Relaxed structures: Ta3Nb3CN2

Biaxial strain was applied to Ta3Nb3CN2 in the (0001) plane. Positive strain is tensile. The atoms and the rest of the lattice relaxed, so that the only stress is the imposed one.

Ta3Nb3CN2 (P3m1), -0.75% biaxial strain in the (0001) plane, relaxed in PBEsol (VASP):
{"group": "P3m1", "cell": {"a": 3.079, "c": 14.606}, "sites": [["C", "1a", 0, 0, 0.1668], ["N", "1a", 0, 0, 0.5015], ["N", "1a", 0, 0, 0.8328], ["Nb", "1c", "2/3", "1/3", 0.0811], ["Nb", "1c", "2/3", "1/3", 0.4181], ["Nb", "1c", "2/3", "1/3", 0.7488], ["Ta", "1b", "1/3", "2/3", 0.2516], ["Ta", "1b", "1/3", "2/3", 0.5842], ["Ta", "1b", "1/3", "2/3", 0.9151]]}

Ta3Nb3CN2 (P3m1), -1.5% biaxial strain in the (0001) plane, relaxed in PBEsol (VASP):
{"group": "P3m1", "cell": {"a": 3.056, "c": 14.702}, "sites": [["C", "1a", 0, 0, 0.1668], ["N", "1a", 0, 0, 0.5014], ["N", "1a", 0, 0, 0.8329], ["Nb", "1c", "2/3", "1/3", 0.0812], ["Nb", "1c", "2/3", "1/3", 0.4176], ["Nb", "1c", "2/3", "1/3", 0.7485], ["Ta", "1b", "1/3", "2/3", 0.2516], ["Ta", "1b", "1/3", "2/3", 0.5846], ["Ta", "1b", "1/3", "2/3", 0.9155]]}

Ta3Nb3CN2 (P3m1), -2.25% biaxial strain in the (0001) plane, relaxed in PBEsol (VASP):
{"group": "P3m1", "cell": {"a": 3.032, "c": 14.797}, "sites": [["C", "1a", 0, 0, 0.1668], ["N", "1a", 0, 0, 0.5015], ["N", "1a", 0, 0, 0.8328], ["Nb", "1c", "2/3", "1/3", 0.0812], ["Nb", "1c", "2/3", "1/3", 0.4171], ["Nb", "1c", "2/3", "1/3", 0.7482], ["Ta", "1b", "1/3", "2/3", 0.2516], ["Ta", "1b", "1/3", "2/3", 0.585], ["Ta", "1b", "1/3", "2/3", 0.9159]]}

Ta3Nb3CN2 (P3m1), -2.25% biaxial strain in the (0001) plane, other dimensions held, relaxed in PBEsol (VASP):
{"group": "P3m1", "cell": {"a": 3.032, "c": 14.514}, "sites": [["C", "1a", 0, 0, 0.1667], ["N", "1a", 0, 0, 0.5013], ["N", "1a", 0, 0, 0.8328], ["Nb", "1c", "2/3", "1/3", 0.0807], ["Nb", "1c", "2/3", "1/3", 0.4171], ["Nb", "1c", "2/3", "1/3", 0.7482], ["Ta", "1b", "1/3", "2/3", 0.2522], ["Ta", "1b", "1/3", "2/3", 0.585], ["Ta", "1b", "1/3", "2/3", 0.9161]]}
